Relaxed structures: WSiC2

One point defect at a time was put into WSiC2: C vacancy (next to 4 W); Si vacancy (site 1 of 2); Si-on-W antisite (site 1 of 2). The perfect cell has 32 atoms. Its lattice was held, and the atoms relaxed.

A neutral C vacancy (next to 4 W) in WSiC2 (P3m1), 32-atom cell, relaxed in PBEsol (VASP):
{"group": "P3m1", "cell": {"a": 6.184, "c": 11.091}, "sites": [["C", "1a", 0, 0, 0.4956], ["C", "1b", "1/3", "2/3", 0.2662], ["C", "1c", "2/3", "1/3", 0.7177], ["C", "3d", 0.0011, 0.5005, 0.4937], ["C", "3d", 0.1665, 0.3331, 0.7292], ["C", "3d", 0.3315, 0.1658, 0.259], ["C", "3d", 0.5037, 0.0074, 0.0067], ["Si", "1a", 0, 0, 0.3186], ["Si", "1c", "2/3", "1/3", 0.5471], ["Si", "3d", 0.1663, 0.3326, 0.5541], ["Si", "3d", 0.502, 0.0041, 0.319], ["W", "1a", 0, 0, 0.8313], ["W", "1b", "1/3", "2/3", 0.0834], ["W", "3d", 0.2895, 0.1448, 0.0625], ["W", "3d", 0.5077, 0.0154, 0.8224]]}

A neutral Si vacancy (site 1 of 2) in WSiC2 (P3m1), 32-atom cell, relaxed in PBEsol (VASP):
{"group": "P3m1", "cell": {"a": 6.184, "c": 11.091}, "sites": [["C", "1a", 0, 0, 0.7433], ["C", "1b", "1/3", "2/3", 0.003], ["C", "1b", "1/3", "2/3", 0.4952], ["C", "1c", "2/3", "1/3", 0.2629], ["C", "3d", 0.0114, 0.5057, 0.7241], ["C", "3d", 0.1668, 0.3336, 0.2682], ["C", "3d", 0.3372, 0.1686, 0.9898], ["C", "3d", 0.367, 0.1835, 0.492], ["Si", "1b", "1/3", "2/3", 0.3234], ["Si", "3d", 0.0059, 0.503, 0.5533], ["Si", "3d", 0.3341, 0.167, 0.3229], ["W", "1b", "1/3", "2/3", 0.8197], ["W", "1c", "2/3", "1/3", 0.0773], ["W", "3d", 0.1614, 0.3227, 0.0789], ["W", "3d", 0.3392, 0.1696, 0.8094]]}

A neutral Si-on-W antisite (site 1 of 2) in WSiC2 (P3m1), 32-atom cell, relaxed in PBEsol (VASP):
{"group": "P3m1", "cell": {"a": 6.184, "c": 11.091}, "sites": [["C", "1a", 0, 0, 0.0096], ["C", "1a", 0, 0, 0.4954], ["C", "1b", "1/3", "2/3", 0.2605], ["C", "1c", "2/3", "1/3", 0.7172], ["C", "3d", 0.0016, 0.5008, 0.4916], ["C", "3d", 0.0406, 0.5203, 0.0065], ["C", "3d", 0.1707, 0.3415, 0.7268], ["C", "3d", 0.3323, 0.1661, 0.2594], ["Si", "1a", 0, 0, 0.3195], ["Si", "1b", "1/3", "2/3", 0.0911], ["Si", "1c", "2/3", "1/3", 0.5466], ["Si", "3d", 0.1672, 0.3344, 0.5526], ["Si", "3d", 0.5002, 0.0005, 0.3182], ["W", "1a", 0, 0, 0.8258], ["W", "3d", 0.3557, 0.1778, 0.0678], ["W", "3d", 0.5073, 0.0145, 0.8192]]}
